Crystal record: La2PAs (Fd-3m)

La2PAs was derived from La2PAs (R-3m) by rearranging the P and As atoms into a pattern of space group Fd-3m.

How was it computed?
The geometry is from PBEsol (VASP, 450 eV cutoff) under symmetry constraints. Values from the machine-learned potential PET-OMat-S follow a separate relaxation.

Computing times, on virtual CPUs of a shared Intel Xeon server
Method | k-points | One run
PBEsol (VASP) | 5×5×5 | 4.1 min on 8 CPUs
PET-OMat-S | n/a | under 1 s on 1 CPU
One run is the wall time to compute the 16-atom cell from scratch, at fixed geometry with those k-points, plus any analysis of its bands, orbitals and charges, which differs between methods.

The formation energy's elemental references include orthorhombic P.

What does the calculation predict?
Property | PBEsol | PET-OMat-S
Formation energy (eV/atom) | −1.548 | −1.574
Volume per atom (Å³) | 27.58 | 28.69
Bulk modulus (GPa) | n/a | 68

It has no band gap in PBEsol. PBEsol in the program GPAW has no result, as it didn't converge within the allowed steps.

What is known of its stability?
At 0 K, PET-OMat-S finds no imaginary vibration at the zone centre.

Where are the atoms?
The crystal is cubic, Fd-3m (No. 227, origin choice 1), with a = 12.086 Å. Its sites are P 16c (0.1250, 0.1250, 0.1250); As 16d (0.1250, 0.1250, 0.6250); La 32e (0.1270, 0.1270, 0.3730). La has 3 As at 3.05 and 3 P at 3.00 Å.